Computed properties of Rb2Na2Mg3CdBi4 (Fmm2)

Rb2Na2Mg3CdBi4 was modelled from RbNaMg2Bi2 (P4mm) by replacing 25% of the Mg by Cd in an ordered pattern.

r2SCAN: meta-GGA DFT (our DFT code), gave the structure
PBEsol: plane-wave DFT (our DFT code), relaxed for itself
PET-MAD-S 1.6: machine-learned potential, relaxed for itself

Computing times, on virtual CPUs of a shared AMD EPYC server
Method | k-points | One run
r2SCAN (our DFT code) | 4×4×4 | 2.2 min on 1 CPU
PBEsol (our DFT code) | 4×4×4 | 85 s on 1 CPU
HSE06 (VASP) | 2×2×2 | not given
B1WC (VASP) | 2×2×2 | not given
PET-MAD-S 1.6 | n/a | under 1 s on 1 CPU
One run is the wall time to compute the 12-atom cell from scratch, at fixed geometry with those k-points, plus any analysis of its bands, orbitals and charges, which differs between methods.

Spin-orbit coupling is left out of the properties listed below, though the crystal holds Bi.

The crystal is orthorhombic (Fmm2). Its primitive cell in POSCAR format:
Rb2Na2Mg3CdBi4
1.0
-4.806 4.7955 0
-4.806 -4.7955 0
4.806 0 8.839
Na Cd Mg Rb Bi
2 1 3 2 4
Direct
0.1624 0.6822 0.3446
0.6822 0.1624 0.3446
0.0665 0.0665 0.6331
0.5641 0.5641 0.6283
0.5657 0.0657 0.6314
0.0657 0.5657 0.6314
0.0052 0.0052 0.9983
0.4931 0.4931 0.9983
0.2143 0.2143 0.4204
0.7061 0.7061 0.4204
0.4187 0.909 0.8278
0.909 0.4187 0.8278

At 0 K, PBEsol finds no imaginary vibration at the zone centre. Its r2SCAN energy of mixing from RbNaMg2Bi2 and RbNaCd2Bi2 in the P4mm structure is −3 meV/atom.

Band gap (eV): r2SCAN gives 0.41, PBEsol gives 0.00
Formation energy (eV/atom): r2SCAN gives −0.511, PBEsol gives −0.398, PET-MAD-S 1.6 gives −0.516
Volume per atom (Å³): r2SCAN gives 33.95, PBEsol gives 32.94, PET-MAD-S 1.6 gives 33.68
Bulk modulus (GPa): r2SCAN gives 17, PBEsol gives 17, PET-MAD-S 1.6 gives 19
Harmonic-mean electron mass (m_e): r2SCAN gives 0.064

In r2SCAN the gap is nearly direct in this ordered cell; the valence edge is mainly Bi p; the conduction edge is mainly Na s, Rb s and Bi s.